Relaxed structures: MgTiO3

In MgTiO3, every Mg atom was replaced by Sr or Ba. Each began in the structure of MgTiO3, and the atoms and the lattice relaxed within its symmetry.

SrTiO3 (R-3), relaxed in HSE06 (VASP):
{"group": "R-3", "cell": {"a": 5.366, "c": 15.899}, "sites": [["O", "18f", 0.0066, 0.5885, 0.9285], ["Sr", "6c", 0, 0, 0.1314], ["Ti", "6c", 0, 0, 0.3462]]}

SrTiO3 (R-3), relaxed in PBEsol (VASP):
{"group": "R-3", "cell": {"a": 5.363, "c": 15.729}, "sites": [["O", "18f", 0.008, 0.4223, 0.927], ["Sr", "6c", 0, 0, 0.1304], ["Ti", "6c", 0, 0, 0.3465]]}

BaTiO3 (R-3), relaxed in HSE06 (VASP):
{"group": "R-3", "cell": {"a": 5.421, "c": 16.916}, "sites": [["Ba", "6c", 0, 0, 0.1252], ["O", "18f", 0.0044, 0.5642, 0.9313], ["Ti", "6c", 0, 0, 0.3423]]}

BaTiO3 (R-3), relaxed in PBEsol (VASP):
{"group": "R-3", "cell": {"a": 5.406, "c": 16.66}, "sites": [["Ba", "6c", 0, 0, 0.1248], ["O", "18f", 0.0058, 0.5574, 0.9293], ["Ti", "6c", 0, 0, 0.3424]]}
